Relaxed structures: CsK3Mg2Pb2

In CsK3Mg2Pb2, one Mg atom in 8 was replaced by Li, Na or Sc. All runs used one cell of 32 atoms, in which the atoms and the lattice relaxed.

CsK3Mg2Pb2 (Pm), relaxed in PBEsol:
{"group": "Pm", "cell": {"a": 7.037, "b": 6.568, "c": 7.321, "beta": 103.81}, "sites": [["Cs", "1a", 0.9977, 0, 0.9992], ["K", "1a", 0.3479, 0, 0.6619], ["K", "1b", 0.0788, 0.5, 0.3787], ["K", "1b", 0.7243, 0.5, 0.7124], ["Mg", "2c", 0.5428, 0.2505, 0.1899], ["Pb", "1a", 0.7892, 0, 0.4642], ["Pb", "1b", 0.2865, 0.5, 0.9227]]}

Li substituting for Mg in CsK3Mg2Pb2 (Pm), 1 in 8, relaxed in r2SCAN:
32
Lattice="-5.3431 6.645 -7.1806 5.3177 6.6257 7.1817 8.8574 -0.0175 -7.2494" pbc="T T T"
Cs 3.53 6.639 -14.4
Pb 4.09 6.626 -10.522
Mg 5.336 4.958 -8.623
Li 5.381 8.302 -8.649
Cs 1.817 6.649 -7.202
Cs 8.843 6.635 -7.227
Pb 6.62 3.306 -6.7
Pb 6.602 9.923 -6.676
K 10.258 3.29 -5.168
K 10.23 9.922 -5.172
K 3.175 3.312 -5.145
K 3.168 9.958 -5.138
K -1.294 6.631 -4.782
K 5.816 6.629 -4.818
Pb 9.438 6.588 -3.354
Pb 2.342 6.629 -3.323
K 7.222 3.294 -2.783
K 7.188 9.948 -2.802
K 0.089 3.322 -2.742
K 0.072 9.964 -2.728
Mg 3.58 1.66 -1.391
Mg 10.672 4.918 -1.406
Mg 3.569 4.963 -1.385
Mg 3.566 8.297 -1.387
Mg 10.659 8.271 -1.429
Mg 3.559 11.604 -1.386
Cs 7.117 6.627 -0.01
Pb 4.864 3.31 0.518
Pb 4.853 9.951 0.517
K 4.038 6.627 2.407
K 11.146 6.612 2.372
Pb 7.665 6.622 3.86

Li substituting for Mg in CsK3Mg2Pb2 (Pm), 1 in 8, relaxed in PBEsol:
32
Lattice="-5.3158 6.581 -7.0915 5.2935 6.5587 7.0874 8.7544 -0.0126 -7.1122" pbc="T T T"
Pb 3.982 6.569 -10.382
Mg 5.263 4.93 -8.461
Li 5.286 8.225 -8.49
Cs 1.756 6.582 -7.113
Cs 8.741 6.572 -7.114
Pb 6.6 3.28 -6.557
Pb 6.583 9.825 -6.543
K 3.164 3.28 -5.068
K 10.181 3.263 -5.065
K 10.157 9.835 -5.07
K 3.157 9.858 -5.064
K -1.328 6.568 -4.7
K 5.721 6.566 -4.716
Pb 9.301 6.531 -3.303
Pb 2.27 6.563 -3.301
K 0.087 3.291 -2.687
K 7.144 3.267 -2.704
K 0.065 9.861 -2.678
K 7.12 9.852 -2.725
Mg 3.54 1.643 -1.356
Mg 3.529 4.915 -1.351
Mg 10.568 4.867 -1.355
Mg 3.527 8.215 -1.354
Mg 10.559 8.195 -1.369
Mg 3.521 11.488 -1.354
Cs 0.008 0.01 0.002
Cs 7.037 6.562 -0.017
Pb 4.875 3.278 0.546
Pb 4.867 9.853 0.542
K 11.03 6.546 2.377
K 3.984 6.564 2.397
Pb 7.572 6.554 3.788

Na substituting for Mg in CsK3Mg2Pb2 (Pm), 1 in 8, relaxed in r2SCAN:
32
Lattice="-5.3617 6.6767 -7.184 5.3398 6.6811 7.2044 8.8922 -0.0254 -7.2633" pbc="T T T"
Pb 4.005 6.491 -10.647
Mg 5.303 4.899 -8.693
Na 5.386 8.333 -8.643
Cs 1.786 6.655 -7.206
Cs 8.887 6.666 -7.206
Pb 6.634 3.346 -6.727
Pb 6.744 10.111 -6.552
K 3.184 3.333 -5.16
K 10.292 3.304 -5.193
K 10.303 9.944 -5.193
K 3.219 10.037 -5.104
K 5.84 0.023 -4.804
K -1.331 6.644 -4.811
K 5.841 6.674 -4.776
Pb 9.501 6.589 -3.323
Pb 2.344 6.673 -3.314
K 7.211 3.337 -2.801
K 0.083 3.361 -2.764
K 7.204 9.988 -2.77
K 0.128 10.063 -2.708
Mg 3.599 1.677 -1.402
Mg 3.574 4.994 -1.38
Mg 3.582 8.34 -1.379
Mg 10.698 8.321 -1.415
Mg 3.58 11.68 -1.375
Mg 10.777 5.024 -1.316
Cs 0.033 0.082 -0.022
Cs 7.142 6.66 0.008
Pb 4.88 3.327 0.516
Pb 4.879 10.002 0.511
K 4.062 6.665 2.424
Pb 7.715 6.684 3.875

Na substituting for Mg in CsK3Mg2Pb2 (Pm), 1 in 8, relaxed in PBEsol:
32
Lattice="-5.3342 6.6203 -7.093 5.3112 6.6139 7.104 8.7891 -0.0213 -7.1247" pbc="T T T"
Pb 3.887 6.426 -10.512
Mg 5.224 4.864 -8.541
Na 5.296 8.263 -8.491
Cs 1.726 6.594 -7.119
Cs 8.781 6.609 -7.095
Pb 6.612 3.328 -6.587
Pb 6.726 10.03 -6.414
K 3.171 3.307 -5.083
K 10.214 3.278 -5.091
K 10.23 9.852 -5.095
K 3.203 9.943 -5.033
K 5.739 0.028 -4.708
K -1.365 6.586 -4.725
K 5.745 6.613 -4.68
Pb 9.36 6.527 -3.274
Pb 2.273 6.612 -3.293
K 0.085 3.335 -2.706
K 7.134 3.307 -2.723
K 7.13 9.887 -2.687
K 0.116 9.966 -2.659
Mg 3.559 1.66 -1.366
Mg 10.594 8.247 -1.361
Mg 3.535 4.949 -1.345
Mg 10.676 4.983 -1.262
Mg 3.54 8.263 -1.346
Mg 3.536 11.57 -1.344
Cs 0.023 0.086 -0.054
Cs 7.058 6.597 -0.001
Pb 4.89 3.296 0.546
Pb 4.888 9.909 0.536
K 4.006 6.603 2.414
Pb 7.616 6.616 3.799

Sc substituting for Mg in CsK3Mg2Pb2 (Pm), 1 in 8, relaxed in r2SCAN:
32
Lattice="-5.3587 6.6071 -7.2381 5.3938 6.6427 7.2448 8.8866 0.02 -7.2746" pbc="T T T"
Pb 4.065 6.591 -10.543
Sc 5.465 8.339 -8.761
Mg 5.417 5.016 -8.591
Cs 1.787 6.605 -7.216
Cs 8.935 13.227 -7.216
Pb 6.679 3.305 -6.713
Pb 6.628 9.929 -6.679
K 3.202 3.31 -5.158
K 10.304 3.367 -5.216
K 3.228 9.939 -5.181
K 10.302 9.978 -5.148
K -1.291 6.609 -4.823
K 5.86 6.628 -4.824
K 5.889 13.239 -4.812
Pb 2.381 6.648 -3.335
Pb 9.501 6.698 -3.336
K 7.226 3.346 -2.785
K 0.198 9.963 -2.812
K 7.266 9.969 -2.784
K 0.106 3.309 -2.744
Mg 10.724 4.941 -1.475
Mg 3.592 1.667 -1.402
Mg 3.614 4.975 -1.406
Mg 3.623 8.299 -1.387
Mg 10.754 8.329 -1.389
Mg 3.626 11.597 -1.387
Cs 7.179 6.64 0.021
Cs 0.098 6.622 0.075
Pb 4.888 3.317 0.509
Pb 4.889 9.946 0.542
K 4.091 6.643 2.442
Pb 7.751 6.646 3.908

Sc substituting for Mg in CsK3Mg2Pb2 (Pm), 1 in 8, relaxed in PBEsol:
32
Lattice="-5.3247 6.5392 -7.139 5.3587 6.5754 7.147 8.7782 0.0184 -7.1376" pbc="T T T"
Pb 3.951 6.538 -10.388
Sc 5.399 8.248 -8.615
Mg 5.341 4.974 -8.439
Cs 1.738 6.536 -7.12
Cs 8.821 13.098 -7.101
Pb 6.647 3.269 -6.573
Pb 6.601 9.822 -6.547
K 3.185 3.274 -5.076
K 10.218 3.33 -5.113
K 3.201 9.832 -5.109
K 10.218 9.88 -5.045
K -1.315 6.544 -4.731
K 5.757 6.558 -4.729
K 5.788 13.101 -4.712
Pb 2.307 6.579 -3.307
Pb 9.351 6.622 -3.292
K 0.101 3.276 -2.691
K 7.156 3.304 -2.698
K 0.182 9.856 -2.736
K 7.181 9.867 -2.706
Mg 3.551 1.646 -1.365
Mg 3.568 4.923 -1.363
Mg 10.611 4.903 -1.408
Mg 3.579 8.211 -1.347
Mg 10.635 8.241 -1.336
Mg 3.583 11.479 -1.348
Cs 0.078 6.555 0.047
Cs 7.088 6.574 0.016
Pb 4.893 3.279 0.545
Pb 4.899 9.844 0.575
K 4.03 6.571 2.432
Pb 7.645 6.576 3.834
